Relaxed structures: Ca2GaBi4

One point defect at a time was put into Ca2GaBi4: Ga vacancy; Ca-on-Bi antisite. The perfect cell has 28 atoms. Its lattice was held, and the atoms relaxed.

Ca2GaBi4 (I4/mmm), relaxed in r2SCAN:
{"group": "I4/mmm", "cell": {"a": 6.716, "c": 9.647}, "sites": [["Bi", "8f", 0.25, 0.25, 0.25], ["Ca", "4c", 0, 0.5, 0], ["Ga", "2a", 0, 0, 0]]}

Ca2GaBi4 (I4/mmm), relaxed in PBEsol:
{"group": "I4/mmm", "cell": {"a": 6.641, "c": 9.541}, "sites": [["Bi", "8f", 0.25, 0.25, 0.25], ["Ca", "4c", 0, 0.5, 0], ["Ga", "2a", 0, 0, 0]]}

A neutral Ga vacancy in Ca2GaBi4 (I4/mmm), 28-atom cell, relaxed in r2SCAN:
{"group": "I4/mmm", "cell": {"a": 9.498, "c": 19.295}, "sites": [["Bi", "16n", 0, 0.2462, 0.1248], ["Bi", "16n", 0, 0.2495, 0.3749], ["Ca", "8f", 0.25, 0.25, 0.25], ["Ca", "8h", 0.2486, 0.2486, 0], ["Ga", "2b", 0, 0, 0.5], ["Ga", "4d", 0, 0.5, 0.25]]}

A neutral Ga vacancy in Ca2GaBi4 (I4/mmm), 28-atom cell, relaxed in PBEsol:
{"group": "I4/mmm", "cell": {"a": 9.391, "c": 19.083}, "sites": [["Bi", "16n", 0, 0.247, 0.1249], ["Bi", "16n", 0, 0.2498, 0.3749], ["Ca", "8f", 0.25, 0.25, 0.25], ["Ca", "8h", 0.2488, 0.2488, 0], ["Ga", "2b", 0, 0, 0.5], ["Ga", "4d", 0, 0.5, 0.25]]}

A neutral Ca-on-Bi antisite in Ca2GaBi4 (I4/mmm), 28-atom cell, relaxed in r2SCAN:
{"group": "C2/m", "cell": {"a": 21.505, "b": 9.498, "c": 9.498, "beta": 116.21}, "sites": [["Bi", "2b", 0, 0.5, 0], ["Bi", "2c", 0, 0, 0.5], ["Bi", "2d", 0, 0.5, 0.5], ["Bi", "4e", 0.25, 0.25, 0], ["Bi", "4f", 0.25, 0.25, 0.5], ["Bi", "4i", 0.2384, 0, 0.7399], ["Bi", "4i", 0.2412, 0, 0.2381], ["Bi", "8j", 0.001, 0.2475, 0.7589], ["Ca", "2a", 0, 0, 0], ["Ca", "8j", 0.1238, 0.2554, 0.6205], ["Ca", "8j", 0.132, 0.2829, 0.1385], ["Ga", "4i", 0.1231, 0, 0.3651], ["Ga", "4i", 0.1413, 0.5, 0.885]]}

A neutral Ca-on-Bi antisite in Ca2GaBi4 (I4/mmm), 28-atom cell, relaxed in PBEsol:
{"group": "C2/m", "cell": {"a": 21.268, "b": 9.391, "c": 9.391, "beta": 116.2}, "sites": [["Bi", "2b", 0, 0.5, 0], ["Bi", "2c", 0, 0, 0.5], ["Bi", "2d", 0, 0.5, 0.5], ["Bi", "4e", 0.25, 0.25, 0], ["Bi", "4f", 0.25, 0.25, 0.5], ["Bi", "4i", 0.2396, 0, 0.7421], ["Bi", "4i", 0.2423, 0, 0.2384], ["Bi", "8j", 0.0012, 0.2479, 0.7579], ["Ca", "2a", 0, 0, 0], ["Ca", "8j", 0.1241, 0.2551, 0.621], ["Ca", "8j", 0.1314, 0.28, 0.1382], ["Ga", "4i", 0.124, 0, 0.3674], ["Ga", "4i", 0.1344, 0.5, 0.8799]]}
